Relaxed structures: Ba2NiAg3Si2

Hydrostatic pressure was applied to Ba2NiAg3Si2. The atoms and the lattice relaxed at each pressure.

Ba2NiAg3Si2 (P3m1), relaxed in HSEsol+SOC:
{"group": "P3m1", "cell": {"a": 4.373, "c": 11.212}, "sites": [["Ag", "1a", 0, 0, 0.7], ["Ag", "1b", "1/3", "2/3", 0.207], ["Ag", "1b", "1/3", "2/3", 0.7946], ["Ba", "1a", 0, 0, 0.0039], ["Ba", "1b", "1/3", "2/3", 0.4875], ["Ni", "1a", 0, 0, 0.2739], ["Si", "1c", "2/3", "1/3", 0.2632], ["Si", "1c", "2/3", "1/3", 0.7501]]}

Ba2NiAg3Si2 (P3m1), at 2 GPa, relaxed in r2SCAN:
{"group": "P3m1", "cell": {"a": 4.361, "c": 11.21}, "sites": [["Ag", "1a", 0, 0, 0.6963], ["Ag", "1b", "1/3", "2/3", 0.204], ["Ag", "1b", "1/3", "2/3", 0.7982], ["Ba", "1a", 0, 0, 0.0029], ["Ba", "1b", "1/3", "2/3", 0.4877], ["Ni", "1a", 0, 0, 0.2772], ["Si", "1c", "2/3", "1/3", 0.2646], ["Si", "1c", "2/3", "1/3", 0.7491]]}

Ba2NiAg3Si2 (P3m1), at 2 GPa, relaxed in PBEsol:
{"group": "P3m1", "cell": {"a": 4.312, "c": 11.089}, "sites": [["Ag", "1a", 0, 0, 0.6944], ["Ag", "1b", "1/3", "2/3", 0.203], ["Ag", "1b", "1/3", "2/3", 0.7999], ["Ba", "1a", 0, 0, 0.0025], ["Ba", "1b", "1/3", "2/3", 0.488], ["Ni", "1a", 0, 0, 0.2786], ["Si", "1c", "2/3", "1/3", 0.2654], ["Si", "1c", "2/3", "1/3", 0.7483]]}

Ba2NiAg3Si2 (P3m1), at 2 GPa, relaxed in HSE06:
{"group": "P3m1", "cell": {"a": 4.386, "c": 11.171}, "sites": [["Ag", "1a", 0, 0, 0.6975], ["Ag", "1b", "1/3", "2/3", 0.205], ["Ag", "1b", "1/3", "2/3", 0.7964], ["Ba", "1a", 0, 0, 0.0031], ["Ba", "1b", "1/3", "2/3", 0.4873], ["Ni", "1a", 0, 0, 0.2756], ["Si", "1c", "2/3", "1/3", 0.2645], ["Si", "1c", "2/3", "1/3", 0.7507]]}

Ba2NiAg3Si2 (P3m1), at 2 GPa, relaxed in HSEsol+SOC:
{"group": "P3m1", "cell": {"a": 4.336, "c": 11.045}, "sites": [["Ag", "1a", 0, 0, 0.6975], ["Ag", "1b", "1/3", "2/3", 0.2052], ["Ag", "1b", "1/3", "2/3", 0.7968], ["Ba", "1a", 0, 0, 0.0034], ["Ba", "1b", "1/3", "2/3", 0.4879], ["Ni", "1a", 0, 0, 0.2756], ["Si", "1c", "2/3", "1/3", 0.2638], ["Si", "1c", "2/3", "1/3", 0.7499]]}

Ba2NiAg3Si2 (P3m1), at 4 GPa, relaxed in r2SCAN:
{"group": "P3m1", "cell": {"a": 4.328, "c": 11.06}, "sites": [["Ag", "1a", 0, 0, 0.6943], ["Ag", "1b", "1/3", "2/3", 0.2024], ["Ag", "1b", "1/3", "2/3", 0.8001], ["Ba", "1a", 0, 0, 0.0027], ["Ba", "1b", "1/3", "2/3", 0.4879], ["Ni", "1a", 0, 0, 0.2786], ["Si", "1c", "2/3", "1/3", 0.265], ["Si", "1c", "2/3", "1/3", 0.7491]]}

Ba2NiAg3Si2 (P3m1), at 4 GPa, relaxed in PBEsol:
{"group": "P3m1", "cell": {"a": 4.281, "c": 10.938}, "sites": [["Ag", "1a", 0, 0, 0.6924], ["Ag", "1b", "1/3", "2/3", 0.2013], ["Ag", "1b", "1/3", "2/3", 0.8018], ["Ba", "1a", 0, 0, 0.0024], ["Ba", "1b", "1/3", "2/3", 0.4882], ["Ni", "1a", 0, 0, 0.2801], ["Si", "1c", "2/3", "1/3", 0.2659], ["Si", "1c", "2/3", "1/3", 0.7481]]}

Ba2NiAg3Si2 (P3m1), at 4 GPa, relaxed in HSE06:
{"group": "P3m1", "cell": {"a": 4.35, "c": 11.013}, "sites": [["Ag", "1a", 0, 0, 0.6953], ["Ag", "1b", "1/3", "2/3", 0.2033], ["Ag", "1b", "1/3", "2/3", 0.7984], ["Ba", "1a", 0, 0, 0.0028], ["Ba", "1b", "1/3", "2/3", 0.4878], ["Ni", "1a", 0, 0, 0.2771], ["Si", "1c", "2/3", "1/3", 0.2649], ["Si", "1c", "2/3", "1/3", 0.7505]]}

Ba2NiAg3Si2 (P3m1), at 4 GPa, relaxed in HSEsol+SOC:
{"group": "P3m1", "cell": {"a": 4.303, "c": 10.899}, "sites": [["Ag", "1a", 0, 0, 0.6954], ["Ag", "1b", "1/3", "2/3", 0.2035], ["Ag", "1b", "1/3", "2/3", 0.7988], ["Ba", "1a", 0, 0, 0.003], ["Ba", "1b", "1/3", "2/3", 0.4882], ["Ni", "1a", 0, 0, 0.2771], ["Si", "1c", "2/3", "1/3", 0.2644], ["Si", "1c", "2/3", "1/3", 0.7497]]}

Ba2NiAg3Si2 (P3m1), at 6 GPa, relaxed in r2SCAN:
{"group": "P3m1", "cell": {"a": 4.298, "c": 10.928}, "sites": [["Ag", "1a", 0, 0, 0.6926], ["Ag", "1b", "1/3", "2/3", 0.201], ["Ag", "1b", "1/3", "2/3", 0.8017], ["Ba", "1a", 0, 0, 0.0026], ["Ba", "1b", "1/3", "2/3", 0.488], ["Ni", "1a", 0, 0, 0.2799], ["Si", "1c", "2/3", "1/3", 0.2653], ["Si", "1c", "2/3", "1/3", 0.749]]}

Ba2NiAg3Si2 (P3m1), at 6 GPa, relaxed in PBEsol:
{"group": "P3m1", "cell": {"a": 4.253, "c": 10.804}, "sites": [["Ag", "1a", 0, 0, 0.6906], ["Ag", "1b", "1/3", "2/3", 0.1998], ["Ag", "1b", "1/3", "2/3", 0.8034], ["Ba", "1a", 0, 0, 0.0023], ["Ba", "1b", "1/3", "2/3", 0.4882], ["Ni", "1a", 0, 0, 0.2815], ["Si", "1c", "2/3", "1/3", 0.2663], ["Si", "1c", "2/3", "1/3", 0.7481]]}

Ba2NiAg3Si2 (P3m1), at 6 GPa, relaxed in HSE06:
{"group": "P3m1", "cell": {"a": 4.318, "c": 10.876}, "sites": [["Ag", "1a", 0, 0, 0.6934], ["Ag", "1b", "1/3", "2/3", 0.2018], ["Ag", "1b", "1/3", "2/3", 0.8001], ["Ba", "1a", 0, 0, 0.0025], ["Ba", "1b", "1/3", "2/3", 0.488], ["Ni", "1a", 0, 0, 0.2786], ["Si", "1c", "2/3", "1/3", 0.2654], ["Si", "1c", "2/3", "1/3", 0.7502]]}

Ba2NiAg3Si2 (P3m1), at 6 GPa, relaxed in HSEsol+SOC:
{"group": "P3m1", "cell": {"a": 4.274, "c": 10.772}, "sites": [["Ag", "1a", 0, 0, 0.6935], ["Ag", "1b", "1/3", "2/3", 0.202], ["Ag", "1b", "1/3", "2/3", 0.8004], ["Ba", "1a", 0, 0, 0.0027], ["Ba", "1b", "1/3", "2/3", 0.4884], ["Ni", "1a", 0, 0, 0.2785], ["Si", "1c", "2/3", "1/3", 0.265], ["Si", "1c", "2/3", "1/3", 0.7495]]}
